Relaxed structures: Zr2TiCN2

In Zr2TiCN2, one Zr atom in 8 (next to 3 C and 3 N) was replaced by Sn, Hf or Ta. All runs used one cell of 24 atoms, in which the atoms and the lattice relaxed.

Zr2TiCN2 (P3m1), relaxed in PBEsol (Quantum ESPRESSO):
{"group": "P3m1", "cell": {"a": 3.18, "c": 7.718}, "sites": [["C", "1a", 0, 0, 0.0149], ["N", "1b", "1/3", "2/3", 0.6613], ["N", "1c", "2/3", "1/3", 0.3252], ["Ti", "1b", "1/3", "2/3", 0.1654], ["Zr", "1a", 0, 0, 0.4906], ["Zr", "1c", "2/3", "1/3", 0.8426]]}

Sn substituting for Zr (next to 3 C and 3 N) in Zr2TiCN2 (P3m1), 1 in 8, relaxed in r2SCAN (VASP):
{"group": "P3m1", "cell": {"a": 6.401, "c": 7.845}, "sites": [["C", "1c", "2/3", "1/3", 0.987], ["C", "3d", 0.167, 0.3341, 0.987], ["N", "1a", 0, 0, 0.673], ["N", "1b", "1/3", "2/3", 0.3385], ["N", "3d", 0.3308, 0.1654, 0.3413], ["N", "3d", 0.5001, 0.0001, 0.6759], ["Sn", "1a", 0, 0, 0.1432], ["Ti", "1b", "1/3", "2/3", 0.826], ["Ti", "3d", 0.3397, 0.1699, 0.8332], ["Zr", "1c", "2/3", "1/3", 0.5144], ["Zr", "3d", 0.0007, 0.5003, 0.1573], ["Zr", "3d", 0.1673, 0.3345, 0.5113]]}

Sn substituting for Zr (next to 3 C and 3 N) in Zr2TiCN2 (P3m1), 1 in 8, relaxed in PBEsol (Quantum ESPRESSO):
{"group": "P3m1", "cell": {"a": 6.349, "c": 7.794}, "sites": [["C", "1c", "2/3", "1/3", 0.9863], ["C", "3d", 0.1678, 0.3356, 0.9853], ["N", "1a", 0, 0, 0.6754], ["N", "1b", "1/3", "2/3", 0.3379], ["N", "3d", 0.3317, 0.1659, 0.3414], ["N", "3d", 0.5, 0.0001, 0.6775], ["Sn", "1a", 0, 0, 0.1425], ["Ti", "1b", "1/3", "2/3", 0.8267], ["Ti", "3d", 0.3397, 0.1699, 0.8317], ["Zr", "1c", "2/3", "1/3", 0.5142], ["Zr", "3d", 0.0005, 0.5003, 0.1587], ["Zr", "3d", 0.1672, 0.3344, 0.5112]]}

Hf substituting for Zr (next to 3 C and 3 N) in Zr2TiCN2 (P3m1), 1 in 8, relaxed in r2SCAN (VASP):
{"group": "P3m1", "cell": {"a": 6.405, "c": 7.77}, "sites": [["C", "1c", "2/3", "1/3", 0.9857], ["C", "3d", 0.1653, 0.3306, 0.9876], ["Hf", "1a", 0, 0, 0.1565], ["N", "1a", 0, 0, 0.6726], ["N", "1b", "1/3", "2/3", 0.3396], ["N", "3d", 0.3292, 0.1646, 0.3375], ["N", "3d", 0.5001, 0.0002, 0.6732], ["Ti", "1b", "1/3", "2/3", 0.8355], ["Ti", "3d", 0.3337, 0.1669, 0.836], ["Zr", "1c", "2/3", "1/3", 0.5089], ["Zr", "3d", 0.0001, 0.5001, 0.1565], ["Zr", "3d", 0.1668, 0.3336, 0.5096]]}

Hf substituting for Zr (next to 3 C and 3 N) in Zr2TiCN2 (P3m1), 1 in 8, relaxed in PBEsol (Quantum ESPRESSO):
{"group": "P3m1", "cell": {"a": 6.354, "c": 7.709}, "sites": [["C", "1c", "2/3", "1/3", 0.9851], ["C", "3d", 0.1656, 0.3312, 0.9866], ["Hf", "1a", 0, 0, 0.1573], ["N", "1a", 0, 0, 0.6749], ["N", "1b", "1/3", "2/3", 0.3386], ["N", "3d", 0.3299, 0.1649, 0.3369], ["N", "3d", 0.5001, 0.0002, 0.6753], ["Ti", "1b", "1/3", "2/3", 0.8344], ["Ti", "3d", 0.3338, 0.1669, 0.8345], ["Zr", "1c", "2/3", "1/3", 0.5087], ["Zr", "3d", 0.0001, 0.5001, 0.1574], ["Zr", "3d", 0.1668, 0.3336, 0.5097]]}

Ta substituting for Zr (next to 3 C and 3 N) in Zr2TiCN2 (P3m1), 1 in 8, relaxed in r2SCAN (VASP):
{"group": "P3m1", "cell": {"a": 6.391, "c": 7.74}, "sites": [["C", "1c", "2/3", "1/3", 0.9861], ["C", "3d", 0.163, 0.3259, 0.9898], ["N", "1a", 0, 0, 0.6733], ["N", "1b", "1/3", "2/3", 0.3395], ["N", "3d", 0.327, 0.1635, 0.3356], ["N", "3d", 0.5001, 0.0003, 0.6732], ["Ta", "1a", 0, 0, 0.1454], ["Ti", "1b", "1/3", "2/3", 0.8398], ["Ti", "3d", 0.3337, 0.1669, 0.8358], ["Zr", "1c", "2/3", "1/3", 0.5101], ["Zr", "3d", 0.1663, 0.3326, 0.5089], ["Zr", "3d", 0.5007, 0.0014, 0.1587]]}

Ta substituting for Zr (next to 3 C and 3 N) in Zr2TiCN2 (P3m1), 1 in 8, relaxed in PBEsol (Quantum ESPRESSO):
{"group": "P3m1", "cell": {"a": 6.337, "c": 7.678}, "sites": [["C", "1c", "2/3", "1/3", 0.9855], ["C", "3d", 0.1631, 0.3261, 0.9891], ["N", "1a", 0, 0, 0.6758], ["N", "1b", "1/3", "2/3", 0.3384], ["N", "3d", 0.3258, 0.1629, 0.334], ["N", "3d", 0.5002, 0.0003, 0.6758], ["Ta", "1a", 0, 0, 0.1485], ["Ti", "1b", "1/3", "2/3", 0.8381], ["Ti", "3d", 0.3339, 0.167, 0.8342], ["Zr", "1c", "2/3", "1/3", 0.5088], ["Zr", "3d", 0.1664, 0.3329, 0.5092], ["Zr", "3d", 0.5006, 0.0012, 0.1593]]}
